Relaxed structures: WReSSe3

In WReSSe3, a fraction x of the S atoms was replaced by Te. Every composition used one cell of 12 atoms with 2 of these sites, and the atoms and the lattice relaxed.

WReSSe3 (Pmn21), relaxed in vdW-DF3-opt1 (Quantum ESPRESSO):
{"group": "Pmn2_1", "cell": {"a": 3.207, "b": 5.67, "c": 12.852}, "sites": [["Re", "2a", 0, 0.3883, 0.2478], ["S", "2a", 0, 0.0842, 0.122], ["Se", "2a", 0, 0.083, 0.388], ["Se", "2a", 0, 0.4129, 0.8724], ["Se", "2a", 0, 0.414, 0.6224], ["W", "2a", 0, 0.056, 0.7473]]}

WReSSe3 (Pmn21), relaxed in rev-vdW-DF2 (CP2K):
{"group": "Pmn2_1", "cell": {"a": 3.232, "b": 5.715, "c": 12.974}, "sites": [["Re", "2a", 0, 0.3865, 0.2477], ["S", "2a", 0, 0.0828, 0.1236], ["Se", "2a", 0, 0.0817, 0.3873], ["Se", "2a", 0, 0.4138, 0.8715], ["Se", "2a", 0, 0.415, 0.6228], ["W", "2a", 0, 0.0563, 0.7471]]}

W2Re2TeSSe6 (Pm), unstable to distortion according to a learned potential, relaxed in rVV10 (our DFT code):
{"group": "Pm", "cell": {"a": 5.826, "b": 3.322, "c": 13.415, "beta": 90.7}, "sites": [["Re", "1a", 0.3963, 0, 0.2409], ["Re", "1b", 0.608, 0.5, 0.7593], ["S", "1a", 0.0858, 0, 0.1225], ["Se", "1a", 0.095, 0, 0.375], ["Se", "1a", 0.4028, 0, 0.6412], ["Se", "1a", 0.4114, 0, 0.8787], ["Se", "1b", 0.5883, 0.5, 0.1208], ["Se", "1b", 0.595, 0.5, 0.3607], ["Se", "1b", 0.9158, 0.5, 0.8939], ["Te", "1b", 0.9051, 0.5, 0.6057], ["W", "1a", 0.0468, 0, 0.7601], ["W", "1b", 0.9495, 0.5, 0.2412]]}

W2Re2TeSSe6 (Pm), unstable to distortion according to a learned potential, relaxed in vdW-DF3-opt1 (Quantum ESPRESSO):
{"group": "Pm", "cell": {"a": 5.702, "b": 3.258, "c": 13.253, "beta": 90.57}, "sites": [["Re", "1a", 0.3961, 0, 0.2413], ["Re", "1b", 0.605, 0.5, 0.7593], ["S", "1a", 0.0863, 0, 0.1216], ["Se", "1a", 0.094, 0, 0.3762], ["Se", "1a", 0.4043, 0, 0.6401], ["Se", "1a", 0.4114, 0, 0.8796], ["Se", "1b", 0.5884, 0.5, 0.1209], ["Se", "1b", 0.594, 0.5, 0.3617], ["Se", "1b", 0.915, 0.5, 0.8934], ["Te", "1b", 0.9062, 0.5, 0.6043], ["W", "1a", 0.0502, 0, 0.7601], ["W", "1b", 0.949, 0.5, 0.2416]]}

W2Re2TeSSe6 (Pm), unstable to distortion according to a learned potential, relaxed in rev-vdW-DF2 (CP2K):
{"group": "Pm", "cell": {"a": 5.752, "b": 3.288, "c": 13.429, "beta": 90.75}, "sites": [["Re", "1a", 0.3972, 0, 0.2402], ["Re", "1b", 0.6043, 0.5, 0.7603], ["S", "1a", 0.0868, 0, 0.1226], ["Se", "1a", 0.0965, 0, 0.3739], ["Se", "1a", 0.4014, 0, 0.6425], ["Se", "1a", 0.4105, 0, 0.8793], ["Se", "1b", 0.5895, 0.5, 0.1208], ["Se", "1b", 0.5969, 0.5, 0.3593], ["Se", "1b", 0.9147, 0.5, 0.8934], ["Te", "1b", 0.9034, 0.5, 0.6064], ["W", "1a", 0.0472, 0, 0.761], ["W", "1b", 0.9516, 0.5, 0.2404]]}

WReTeSe3 (Pmn21), unstable to distortion according to a learned potential, relaxed in rVV10 (our DFT code):
{"group": "Pmn2_1", "cell": {"a": 3.384, "b": 5.853, "c": 13.717}, "sites": [["Re", "2a", 0, 0.4023, 0.2525], ["Se", "2a", 0, 0.0944, 0.3812], ["Se", "2a", 0, 0.4044, 0.6372], ["Se", "2a", 0, 0.4071, 0.8697], ["Te", "2a", 0, 0.0936, 0.1057], ["W", "2a", 0, 0.0483, 0.7537]]}

WReTeSe3 (Pmn21), unstable to distortion according to a learned potential, relaxed in vdW-DF3-opt1 (Quantum ESPRESSO):
{"group": "Pmn2_1", "cell": {"a": 3.31, "b": 5.734, "c": 13.585}, "sites": [["Re", "2a", 0, 0.4028, 0.2528], ["Se", "2a", 0, 0.0944, 0.3816], ["Se", "2a", 0, 0.4042, 0.6372], ["Se", "2a", 0, 0.4067, 0.8701], ["Te", "2a", 0, 0.0936, 0.1042], ["W", "2a", 0, 0.0488, 0.7541]]}

WReTeSe3 (Pmn21), unstable to distortion according to a learned potential, relaxed in rev-vdW-DF2 (CP2K):
{"group": "Pmn2_1", "cell": {"a": 3.353, "b": 5.788, "c": 13.783}, "sites": [["Re", "2a", 0, 0.4047, 0.2528], ["Se", "2a", 0, 0.0956, 0.3799], ["Se", "2a", 0, 0.4027, 0.6386], ["Se", "2a", 0, 0.4054, 0.8687], ["Te", "2a", 0, 0.095, 0.106], ["W", "2a", 0, 0.047, 0.7539]]}
